Computed properties of Sc2Pt2Al (Immm)

This crystal was built from Sc2Co2Al (Immm) by replacing Co by Pt.

Method
Our DFT code relaxed the cell in r2SCAN, with our DFT code's soft PAW datasets, plane waves to 500 eV, Gaussian smearing of 0.1 eV. A copy was also relaxed with the hybrid HSE06 (our DFT code), PBEsol (our DFT code) and the machine-learned potential PET-OMat-S.

Computing times, on virtual CPUs of a shared AMD EPYC server
Method | k-points | One run
r2SCAN (our DFT code) | 12×12×12 | 2.2 min on 1 CPU
PBEsol (our DFT code) | 12×12×12 | 73 s on 1 CPU
OFR2 (VASP) | 12×12×12 | not given
r2SCAN (our DFT code, second run) | 12×12×12 | 85 s on 1 CPU
HSE06 (our DFT code) | 10×10×10 | 2 min on 8 CPUs
PET-OMat-S | n/a | under 1 s on 1 CPU
One run is the wall time to compute the 5-atom cell from scratch, at fixed geometry with those k-points, plus any analysis of its bands, orbitals and charges, which differs between methods.

HSE06 tends to make a metal's bands too wide and its moments too large, so a GGA is often nearer to measurement. The density of states is a broadened average over interpolated bands, and can be 20% or more from the value at the Fermi level itself.

Structure
The crystal is orthorhombic, Immm (No. 71), with a = 4.224 Å, b = 5.494 Å, c = 7.848 Å. Its sites are Al 2b (1/2, 0, 0); Sc 4i (0, 0, 0.302); Pt 4g (0, 0.261, 0).

Properties
Property | Method and value
Formation energy (eV/atom) | r2SCAN gives −1.219, HSE06 gives −1.292, PBEsol gives −1.115, PET-OMat-S gives −1.127
Volume per atom (Å³) | r2SCAN gives 18.21, HSE06 gives 18.19, PBEsol gives 17.89, PET-OMat-S gives 18.49
Bulk modulus (GPa) | r2SCAN gives 140, PBEsol gives 140, PET-OMat-S gives 126
Density of states at E_F (states/eV per atom) | r2SCAN gives 0.59, HSE06 gives 0.38, PBEsol gives 0.66
Shear modulus (GPa) | r2SCAN gives 48, PBEsol gives 48, PET-OMat-S gives 43
Debye temperature from elasticity (K) | r2SCAN gives 291, PBEsol gives 289, PET-OMat-S gives 274
Highest phonon at Γ (cm⁻¹) | PBEsol gives 364, PET-OMat-S gives 357

It has no band gap in r2SCAN. It has none in HSE06 either.

Stability
At 0 K, PBEsol finds no imaginary vibration at the zone centre.